Computed properties of NbMo2N3 (P63/mmc)

NbMo2N3 was derived from WMo2N3 (P-3m1; itself made from MoN by substitution) by replacing W by Nb, then rearranging the Mo and Nb atoms into a pattern of space group P63/mmc.

Method
VASP relaxed the cell in r2SCAN, with PBE PAW potentials (N, Nb_sv, Mo_sv), a 520 eV cutoff, Gaussian smearing of 0.1 eV. A copy was also relaxed with PBEsol (Quantum ESPRESSO).

Computing times, on virtual CPUs of a shared server
Method | k-points | One run
r2SCAN (VASP) | 12×12×2 | not given
r2SCAN (GPAW) | 12×12×2 | 7.2 min on 8 CPUs
PBEsol (Quantum ESPRESSO) | 12×12×2 | not given
One run is the wall time to compute the 12-atom cell from scratch, at fixed geometry with those k-points, plus any analysis of its bands, orbitals and charges, which differs between methods.

A machine-learned potential finds that this structure, once disturbed, distorts and gains at least 9 meV per atom. The density of states is a broadened average over interpolated bands, and can be 20% or more from the value at the Fermi level itself. The k-mesh alone can make changes of about 3% in the density of states, so its trend here is hardly resolved.

Structure
The crystal is hexagonal (P63/mmc). Its primitive cell in extended XYZ format, in Å:
12
Lattice="1.438 -2.4907 0 1.438 2.4907 0 0 0 17.1981" pbc="T T T"
N 1.438 -0.83 1.414
N 1.438 0.83 4.248
N 1.438 -0.83 7.178
N 1.438 0.83 10.013
N 1.438 -0.83 12.847
N 1.438 0.83 15.777
Mo 0 0 17.196
Mo 0 0 2.83
Mo 0 0 8.597
Mo 0 0 11.429
Nb 0 0 14.312
Nb 0 0 5.713

Stability
At 0 K, the machine-learned potential PET-MAD-S 1.6 finds it unstable, with imaginary vibration in a supercell of 48 atoms (down to 207i cm⁻¹). In r2SCAN another ordering, of space group P-3m1, lies 2 meV/atom lower.

Properties
Property | Method and value
Formation energy (eV/atom) | r2SCAN gives −0.734, PBEsol gives −0.828
Volume per atom (Å³) | r2SCAN gives 10.27, PBEsol gives 10.03
Density of states within 0.4 eV of E_F (states/eV per atom) | r2SCAN gives 0.43, PBEsol gives 0.43

It has no band gap in r2SCAN, and the states at the Fermi level are mainly Mo d and Nb d.